Crystal record: In4AlGaAs4Sb2 (P3m1)

This crystal was modelled from In2AlAs2Sb (P3m1; itself made from InAs by substitution) by making a 1 + 1 superlattice of Al and Ga (0001) planes (on the ordered crystal's own axes).

The geometry is from PBEsol (Quantum ESPRESSO, 50 Ry cutoff) under symmetry constraints. Single-point runs followed with the hybrid HSE06 (VASP). Values from the machine-learned potential PET-MAD-S 1.6 and r2SCAN (VASP) follow a separate relaxation.

Computing times, on virtual CPUs of a shared server
Method | k-points | One run
PBEsol (Quantum ESPRESSO) | 6×6×1 | 2.1 min on 8 CPUs
r2SCAN (VASP) | 6×6×1 | not given
HSE06 (VASP) | 4×4×1 | not given
PET-MAD-S 1.6 | n/a | under 1 s on 1 CPU
One run is the wall time to compute the 12-atom cell from scratch, at fixed geometry with those k-points, plus any analysis of its bands, orbitals and charges, which differs between methods.

The crystal is trigonal (P3m1). Its primitive cell in fractional coordinates:
a, b, c = 4.319, 4.319, 21.096 Å; α, β, γ = 90°, 90°, 120°
Ga 0.6667 0.3333 0.4522
Al 0.6667 0.3333 0.9521
As 0.6667 0.3333 0.336
As 0.6667 0.3333 0.8358
As 0.3333 0.6667 0.1698
As 0.3333 0.6667 0.6697
In 0.3333 0.6667 0.2946
In 0.3333 0.6667 0.7945
In 0 0 0.1281
In 0 0 0.6282
Sb 0 0 0.4945
Sb 0 0 0.9946

Al has 1 As at 2.45 and 3 Sb at 2.65 Å; Ga has 1 As at 2.45 and 3 Sb at 2.65 Å.

Property | Method and value
Band gap (eV) | PBEsol gives 0.00, HSE06 gives 0.55, r2SCAN gives 0.16
Formation energy (eV/atom) | PBEsol gives −0.178, PET-MAD-S 1.6 gives −0.347
Volume per atom (Å³) | PBEsol gives 28.40, PET-MAD-S 1.6 gives 28.66, r2SCAN gives 28.69
Bulk modulus (GPa) | PET-MAD-S 1.6 gives 53

It has no band gap in PBEsol.

At 0 K, PET-MAD-S 1.6 finds no imaginary vibration in a supercell of 48 atoms.